Relaxed structures: ZrAgSi2

In ZrAgSi2, every Zr atom was replaced by Ti, Nb or Hf. Each began in the structure of ZrAgSi2, and the atoms and the lattice relaxed within its symmetry.

NbAgSi2 (P4/nmm), held on the lattice of ZrAgSi2, relaxed in PBEsol (VASP):
{"group": "P4/nmm", "origin": 2, "cell": {"a": 3.773, "c": 9.298}, "sites": [["Ag", "2a", 0.25, 0.75, 0], ["Nb", "2c", 0.25, 0.25, 0.7118], ["Si", "2b", 0.25, 0.75, 0.5], ["Si", "2c", 0.25, 0.25, 0.2089]]}
